Relaxed structures: RuPtO4

One point defect at a time was put into RuPtO4: O vacancy (next to 1 Pt and 2 Ru); Pt vacancy. The perfect cell has 24 atoms. Its lattice was held, and the atoms relaxed.

A neutral O vacancy (next to 1 Pt and 2 Ru) in RuPtO4 (Cmmm), 24-atom cell, relaxed in PBEsol (VASP):
{"group": "Imm2", "cell": {"a": 6.363, "b": 12.546, "c": 6.364}, "sites": [["O", "2a", 0, 0, 0.3135], ["O", "2a", 0, 0, 0.6877], ["O", "2b", 0, 0.5, 0.6715], ["O", "4d", 0, 0.2484, 0.3107], ["O", "4d", 0, 0.2536, 0.6861], ["O", "8e", 0.1967, 0.3764, 0.0156], ["O", "8e", 0.1974, 0.124, 0.9833], ["Pt", "2a", 0, 0, 0.9967], ["Pt", "2b", 0, 0.5, 0.0406], ["Pt", "4d", 0, 0.2505, 0.9995], ["Ru", "4d", 0, 0.1255, 0.5015], ["Ru", "4d", 0, 0.3788, 0.4934]]}

A neutral Pt vacancy in RuPtO4 (Cmmm), 24-atom cell, relaxed in PBEsol (VASP):
{"group": "Immm", "cell": {"a": 6.363, "b": 6.364, "c": 12.546}, "sites": [["O", "4g", 0, 0.3213, 0], ["O", "4h", 0, 0.3127, 0.5], ["O", "8l", 0, 0.3107, 0.2459], ["O", "8m", 0.1946, 0, 0.3743], ["O", "8m", 0.2109, 0, 0.1304], ["Pt", "2c", 0, 0, 0.5], ["Pt", "4i", 0, 0, 0.2459], ["Ru", "4j", 0, 0.5, 0.1192], ["Ru", "4j", 0, 0.5, 0.3717]]}
